Crystal record: Ti4Ag7Au (I4mm)

Ti4Ag7Au was built from TiAg2 (P4/nmm) by replacing 12.5% of the Ag by Au in an ordered pattern.

How was it computed?
We optimised the atoms and lattice with plane-wave r2SCAN in VASP, keeping the symmetry. We then ran OFR2 (VASP) on the result. For comparison we relaxed it with PBEsol (VASP) and the machine-learned potential PET-OMat-S.

Computing times, on virtual CPUs of a shared Intel Xeon server
Method | k-points | One run
r2SCAN (VASP) | 8×8×8 | 3.6 min on 8 CPUs
PBEsol (VASP) | 8×8×8 | 3 min on 4 CPUs
OFR2 (VASP) | 8×8×8 | 4.3 min on 4 CPUs
PET-OMat-S | n/a | under 1 s on 1 CPU
One run is the wall time to compute the 12-atom cell from scratch, at fixed geometry with those k-points, plus any analysis of its bands, orbitals and charges, which differs between methods.

OFR2 is an orbital-free form of r2SCAN, made for metals, which takes the density's Laplacian in place of the kinetic energy density. The density of states is a broadened average over interpolated bands, and can be 20% or more from the value at the Fermi level itself.

Where are the atoms?
{"space_group": "I4mm (No. 107)", "abc_angstrom": [4.059, 4.059, 25.133], "angles": [90, 90, 90], "sites": [["Ti", "2a", 0, 0, 0.7882], ["Ti", "2a", 0, 0, 0.2881], ["Ti", "4b", 0, 0.5, 0.2119], ["Au", "2a", 0, 0, 0.9581], ["Ag", "2a", 0, 0, 0.4587], ["Ag", "4b", 0, 0.5, 0.0418], ["Ag", "2a", 0, 0, 0.126], ["Ag", "2a", 0, 0, 0.6257], ["Ag", "4b", 0, 0.5, 0.374]]}

What is known of its stability?
At 0 K, PET-OMat-S finds no imaginary vibration in a supercell of 48 atoms.

What does the calculation predict?
Method | Formation energy (eV/atom) | Volume per atom (Å³) | Bulk modulus (GPa) | Density of states within 0.4 eV of E_F (states/eV per atom)
r2SCAN | −0.055 | 17.25 | n/a | 0.47
PBEsol | −0.061 | 16.62 | n/a | 0.52
PET-OMat-S | −0.067 | 17.59 | 96 | n/a
OFR2 | n/a | n/a | n/a | 0.51

It has no band gap in r2SCAN.